Trigonal La3P2 from first principles

The starting structure is a calculated one from the Alexandria database (agm003287997).

Method
We optimised the atoms and lattice with plane-wave r2SCAN in our DFT code, keeping the symmetry. We then ran the hybrid HSE06 (our DFT code) on the result. For comparison we relaxed it with PBEsol (our DFT code) and the machine-learned potential PET-OMAD-S.

Computing times, on virtual CPUs of a shared Intel Xeon server
Method | k-points | One run
r2SCAN (our DFT code) | 11×11×11 | 1.9 min on 4 CPUs
PBEsol (our DFT code) | 11×11×11 | 1.7 min on 2 CPUs
r2SCAN+SOC (our DFT code) | 11×11×11 | 4.9 min on 2 CPUs
SCAN+rVV10 (VASP) | 11×11×11 | not given
HSE06 (our DFT code) | 10×10×10 | 2.9 min on 16 CPUs
PET-OMAD-S | n/a | under 1 s on 1 CPU
One run is the wall time to compute the 5-atom cell from scratch, at fixed geometry with those k-points, plus any analysis of its bands, orbitals and charges, which differs between methods.

The formation energy's elemental references include orthorhombic P. HSE06 tends to make a metal's bands too wide and its moments too large, so a GGA is often nearer to measurement. The density of states is a broadened average over interpolated bands, and can be 20% or more from the value at the Fermi level itself.

Structure
Trigonal, R-3m (No. 166, hexagonal axes), with a = 4.219 Å, c = 31.757 Å
P 6c (0, 0, 0.3901)
La 3a (0, 0, 0), 6c (0, 0, 0.2272)

Stability
At 0 K, PBEsol finds no imaginary vibration at the zone centre, though PET-OMAD-S finds almost no stiffness against one strain.

Properties
Property | Method and value
Formation energy (eV/atom) | r2SCAN gives −1.406, PBEsol gives −1.200, PET-OMAD-S gives −1.157
Volume per atom (Å³) | r2SCAN gives 32.63, PBEsol gives 30.89, PET-OMAD-S gives 30.41
Bulk modulus (GPa) | PBEsol gives 36
Density of states at E_F (states/eV per atom) | r2SCAN gives 0.90, HSE06 gives 0.75, PBEsol gives 0.94
Shear modulus (GPa) | PBEsol gives 8
Highest phonon at Γ (cm⁻¹) | PBEsol gives 270, PET-OMAD-S gives 257

It has no band gap in r2SCAN, and the states at the Fermi level are mainly La d. It has none in HSE06 either.